Relaxed structures: Ti3Hf2C2N3

Biaxial strain was applied to Ti3Hf2C2N3 in the (001) plane. Positive strain is tensile. Indices refer to the conventional cell of the ordered crystal (Imm2). The atoms and the rest of the lattice relaxed, so that the only stress is the imposed one.

Ti3Hf2C2N3 (Imm2), relaxed in PBE (Quantum ESPRESSO):
{"group": "Imm2", "cell": {"a": 3.13, "b": 4.43, "c": 15.598}, "sites": [["C", "2b", 0, 0.5, 0.2027], ["C", "2b", 0, 0.5, 0.8059], ["Hf", "2a", 0, 0, 0.2043], ["Hf", "2a", 0, 0, 0.5983], ["N", "2b", 0, 0.5, 0.402], ["N", "2b", 0, 0.5, 0.5941], ["N", "2b", 0, 0.5, 0.9964], ["Ti", "2a", 0, 0, 0.3991], ["Ti", "2a", 0, 0, 0.804], ["Ti", "2a", 0, 0, 0.9931]]}

Ti3Hf2C2N3 (Imm2), -1% biaxial strain in the (001) plane, relaxed in r2SCAN (VASP):
{"group": "Imm2", "cell": {"a": 3.089, "b": 4.371, "c": 15.632}, "sites": [["C", "2b", 0, 0.5, 0.2021], ["C", "2b", 0, 0.5, 0.8057], ["Hf", "2a", 0, 0, 0.2044], ["Hf", "2a", 0, 0, 0.5983], ["N", "2b", 0, 0.5, 0.4021], ["N", "2b", 0, 0.5, 0.5943], ["N", "2b", 0, 0.5, 0.9968], ["Ti", "2a", 0, 0, 0.399], ["Ti", "2a", 0, 0, 0.8037], ["Ti", "2a", 0, 0, 0.9935]]}

Ti3Hf2C2N3 (Imm2), -1% biaxial strain in the (001) plane, relaxed in PBE (Quantum ESPRESSO):
{"group": "Imm2", "cell": {"a": 3.099, "b": 4.386, "c": 15.684}, "sites": [["C", "2b", 0, 0.5, 0.2028], ["C", "2b", 0, 0.5, 0.8061], ["Hf", "2a", 0, 0, 0.2045], ["Hf", "2a", 0, 0, 0.5982], ["N", "2b", 0, 0.5, 0.402], ["N", "2b", 0, 0.5, 0.594], ["N", "2b", 0, 0.5, 0.9962], ["Ti", "2a", 0, 0, 0.3991], ["Ti", "2a", 0, 0, 0.804], ["Ti", "2a", 0, 0, 0.9933]]}

Ti3Hf2C2N3 (Imm2), +1% biaxial strain in the (001) plane, relaxed in r2SCAN (VASP):
{"group": "Imm2", "cell": {"a": 3.151, "b": 4.459, "c": 15.472}, "sites": [["C", "2b", 0, 0.5, 0.202], ["C", "2b", 0, 0.5, 0.8054], ["Hf", "2a", 0, 0, 0.2041], ["Hf", "2a", 0, 0, 0.5985], ["N", "2b", 0, 0.5, 0.4023], ["N", "2b", 0, 0.5, 0.5945], ["N", "2b", 0, 0.5, 0.9972], ["Ti", "2a", 0, 0, 0.3991], ["Ti", "2a", 0, 0, 0.8037], ["Ti", "2a", 0, 0, 0.9932]]}

Ti3Hf2C2N3 (Imm2), +1% biaxial strain in the (001) plane, relaxed in PBE (Quantum ESPRESSO):
{"group": "Imm2", "cell": {"a": 3.161, "b": 4.475, "c": 15.518}, "sites": [["C", "2b", 0, 0.5, 0.2026], ["C", "2b", 0, 0.5, 0.8058], ["Hf", "2a", 0, 0, 0.2042], ["Hf", "2a", 0, 0, 0.5984], ["N", "2b", 0, 0.5, 0.4021], ["N", "2b", 0, 0.5, 0.5942], ["N", "2b", 0, 0.5, 0.9966], ["Ti", "2a", 0, 0, 0.3992], ["Ti", "2a", 0, 0, 0.804], ["Ti", "2a", 0, 0, 0.993]]}

Ti3Hf2C2N3 (Imm2), +2% biaxial strain in the (001) plane, relaxed in r2SCAN (VASP):
{"group": "Imm2", "cell": {"a": 3.183, "b": 4.503, "c": 15.401}, "sites": [["C", "2b", 0, 0.5, 0.2019], ["C", "2b", 0, 0.5, 0.8052], ["Hf", "2a", 0, 0, 0.2039], ["Hf", "2a", 0, 0, 0.5986], ["N", "2b", 0, 0.5, 0.4024], ["N", "2b", 0, 0.5, 0.5947], ["N", "2b", 0, 0.5, 0.9973], ["Ti", "2a", 0, 0, 0.3991], ["Ti", "2a", 0, 0, 0.8037], ["Ti", "2a", 0, 0, 0.9931]]}

Ti3Hf2C2N3 (Imm2), +2% biaxial strain in the (001) plane, relaxed in PBE (Quantum ESPRESSO):
{"group": "Imm2", "cell": {"a": 3.193, "b": 4.519, "c": 15.446}, "sites": [["C", "2b", 0, 0.5, 0.2025], ["C", "2b", 0, 0.5, 0.8056], ["Hf", "2a", 0, 0, 0.204], ["Hf", "2a", 0, 0, 0.5986], ["N", "2b", 0, 0.5, 0.4022], ["N", "2b", 0, 0.5, 0.5943], ["N", "2b", 0, 0.5, 0.9967], ["Ti", "2a", 0, 0, 0.3992], ["Ti", "2a", 0, 0, 0.8039], ["Ti", "2a", 0, 0, 0.9929]]}

Ti3Hf2C2N3 (Imm2), +2% biaxial strain in the (001) plane, other dimensions held, relaxed in r2SCAN (VASP):
{"group": "Imm2", "cell": {"a": 3.183, "b": 4.503, "c": 15.548}, "sites": [["C", "2b", 0, 0.5, 0.2017], ["C", "2b", 0, 0.5, 0.8052], ["Hf", "2a", 0, 0, 0.2042], ["Hf", "2a", 0, 0, 0.5986], ["N", "2b", 0, 0.5, 0.4024], ["N", "2b", 0, 0.5, 0.5947], ["N", "2b", 0, 0.5, 0.9975], ["Ti", "2a", 0, 0, 0.399], ["Ti", "2a", 0, 0, 0.8037], ["Ti", "2a", 0, 0, 0.9929]]}

Ti3Hf2C2N3 (Imm2), +2% biaxial strain in the (001) plane, other dimensions held, relaxed in PBE (Quantum ESPRESSO):
{"group": "Imm2", "cell": {"a": 3.193, "b": 4.519, "c": 15.598}, "sites": [["C", "2b", 0, 0.5, 0.2023], ["C", "2b", 0, 0.5, 0.8056], ["Hf", "2a", 0, 0, 0.2043], ["Hf", "2a", 0, 0, 0.5985], ["N", "2b", 0, 0.5, 0.4023], ["N", "2b", 0, 0.5, 0.5944], ["N", "2b", 0, 0.5, 0.9969], ["Ti", "2a", 0, 0, 0.3991], ["Ti", "2a", 0, 0, 0.8039], ["Ti", "2a", 0, 0, 0.9927]]}
